Crystal record: K2CuI (Cmcm)

This crystal was derived from K2AuBr (Cmcm) by replacing Au by Cu, then replacing Br by I.

How was it computed?
r2SCAN: meta-GGA DFT, gave the structure
HSE06: hybrid DFT, relaxed for itself
PBEsol: plane-wave DFT, relaxed for itself
PET-MAD-S 1.6: machine-learned potential, relaxed for itself

Computing times, on virtual CPUs of a shared AMD EPYC server
Method | k-points | One run
r2SCAN | 8×8×8 | 2 min on 2 CPUs
PBEsol | 8×8×8 | 2.2 min on 1 CPU
r2SCAN+D3(BJ) | 8×8×8 | 73 s on 2 CPUs
HSE06 | 8×8×8 | 58 s on 16 CPUs
B3LYP | 4×4×4 | 2 min on 4 CPUs
PET-MAD-S 1.6 | n/a | under 1 s on 1 CPU
One run is the wall time to compute the 8-atom cell from scratch, at fixed geometry with those k-points, plus any analysis of its bands, orbitals and charges, which differs between methods. Semilocal runs correct the energies, forces and stresses of B3LYP for a coarse k-mesh, and a single run's time leaves them out.

The formation energy's elemental references include the I2 molecule.

What does the calculation predict?
Property | Method and value
Formation energy (eV/atom) | r2SCAN gives −0.676, HSE06 gives −0.645, PBEsol gives −0.555, PET-MAD-S 1.6 gives −0.695
Volume per atom (Å³) | r2SCAN gives 39.58, HSE06 gives 41.75, PBEsol gives 38.19, PET-MAD-S 1.6 gives 39.56
Bulk modulus (GPa) | PBEsol gives 10, PET-MAD-S 1.6 gives 10
Shear modulus (GPa) | PBEsol gives 6, PET-MAD-S 1.6 gives 7
Debye temperature from elasticity (K) | PBEsol gives 144, PET-MAD-S 1.6 gives 156
Highest TO phonon at Γ (cm⁻¹) | r2SCAN gives 212, PBEsol gives 227, PET-MAD-S 1.6 gives 226

It has no band gap in r2SCAN. It has none in HSE06 either.

What is known of its stability?
At 0 K, r2SCAN finds no imaginary vibration at the zone centre.

Where are the atoms?
The crystal is orthorhombic (Cmcm). Its primitive cell in POSCAR format:
K2CuI
1.0
5.0863 0 0
0 0 4.5924
2.5431 -13.5542 0
K I Cu
4 2 2
Direct
0.0605 0.75 0.8789
0.9395 0.25 0.1211
0.3217 0.75 0.3565
0.6783 0.25 0.6435
0.1892 0.75 0.6216
0.8108 0.25 0.3784
0.4862 0.75 0.0277
0.5138 0.25 0.9723